In2O2ClBr (Pmm2)

The starting structure is that of VOBr (Pmmn), with half of the Br replaced by Cl and V replaced by In in one ordered arrangement.

Method
VASP relaxed the cell in PBE+D3(BJ), with PBE PAW potentials (O, Cl, Br, In_d), a 520 eV cutoff, Gaussian smearing of 0.02 eV. That geometry also served for G0W0@PBE (VASP) and r2SCAN+rVV10 (VASP). A copy was also relaxed with the machine-learned potential SevenNet-0+D3(BJ).

The G0W0@PBE gap is rough, as its k-mesh is coarse. The formation energy's elemental references include the Br2 molecule.

Structure
The crystal is orthorhombic, Pmm2 (No. 25), with a = 3.610 Å, b = 4.111 Å, c = 8.404 Å. Its sites are O 1c (1/2, 0, 0.454), 1b (0, 1/2, 0.538); Cl 1b (0, 1/2, 0.162); Br 1c (1/2, 0, 0.851); In 1d (1/2, 1/2, 0.377), 1a (0, 0, 0.617).

Properties
Property | Method and value
Band gap (eV) | PBE+D3(BJ) gives 2.09, G0W0@PBE gives 3.63, r2SCAN+rVV10 gives 2.60
Formation energy (eV/atom) | PBE+D3(BJ) gives −1.434, SevenNet-0+D3(BJ) gives −1.480
Volume per atom (Å³) | PBE+D3(BJ) gives 20.79, SevenNet-0+D3(BJ) gives 20.96
Mean static permittivity | PBE+D3(BJ) gives 8.0
Bulk modulus (GPa) | PBE+D3(BJ) gives 33, SevenNet-0+D3(BJ) gives 27
Harmonic-mean electron mass (m_e) | PBE+D3(BJ) gives 0.291, r2SCAN+rVV10 gives 0.304

In PBE+D3(BJ) the gap is indirect; the valence edge is mainly Br p.

Stability
At 0 K, PBE+D3(BJ) finds no imaginary vibration at the zone centre.

Computing times, on virtual CPUs of a shared server
Method | k-points | One run
PBE+D3(BJ) (VASP) | 7×6×3 | not given
r2SCAN+rVV10 (VASP) | 7×6×3 | not given
PBE0@PBE (GPAW) | 4×4×2 | 3.5 min on 2 CPUs
G0W0@PBE (VASP) | 3×3×2 | not given
SevenNet-0+D3(BJ) | n/a | under 1 s on 1 CPU
One run is the wall time to compute the 6-atom cell from scratch, at fixed geometry with those k-points, plus any analysis of its bands, orbitals and charges, which differs between methods.